Computed properties of GaAl2NAs2 (I-4m2)

GaAl2NAs2 was modelled from GaAl2PAs2 (I-4m2; itself made from AlAs by substitution) by replacing P by N.

PBEsol: plane-wave DFT (VASP), gave the structure
PET-OMAD-S: machine-learned potential, relaxed for itself

Computing times, on virtual CPUs of a shared server
Method | k-points | One run
PBEsol (VASP) | 6×6×6 | 46 s on 1 CPU
PET-OMAD-S | n/a | under 1 s on 1 CPU
One run is the wall time to compute the 6-atom cell from scratch, at fixed geometry with those k-points, plus any analysis of its bands, orbitals and charges, which differs between methods.

The hardness isn't simulated, but is estimated as 0.151 times the shear modulus, by Teter's empirical rule. In tests on known covalent crystals, that was typically within 20% of the measured hardness, and at times 50% off. It leaves out the hardening of real samples by alloying, dopants and other defects.

Formation energy (eV/atom): PBEsol gives −0.458, PET-OMAD-S gives −0.457
Volume per atom (Å³): PBEsol gives 17.62, PET-OMAD-S gives 17.69
Bulk modulus (GPa): PBEsol gives 94, PET-OMAD-S gives 91
Vickers hardness estimate (GPa): PBEsol gives 7.3, PET-OMAD-S gives 6.9
Shear modulus (GPa): PBEsol gives 48, PET-OMAD-S gives 46
Debye temperature from elasticity (K): PBEsol gives 418, PET-OMAD-S gives 406
Highest TO phonon at Γ (cm⁻¹): PBEsol gives 461, PET-OMAD-S gives 459

It has no band gap in PBEsol.

At 0 K, PBEsol finds no imaginary vibration at the zone centre.

The crystal is tetragonal (I-4m2). Its primitive cell in extended XYZ format, in Å:
6
Lattice="0 -3.7496 0 -3.7496 0 0 1.8748 -1.8748 -7.5211" pbc="T T T"
Al -1.875 -1.875 -2.98
Al 0 -3.75 -4.541
N 0 -1.875 -3.761
Ga 0 0 0
As -1.875 -3.75 -1.475
As -1.875 -3.75 -6.046

Al has 2 As at 2.40 and 2 N at 2.03 Å; Ga has 4 As at 2.39 Å.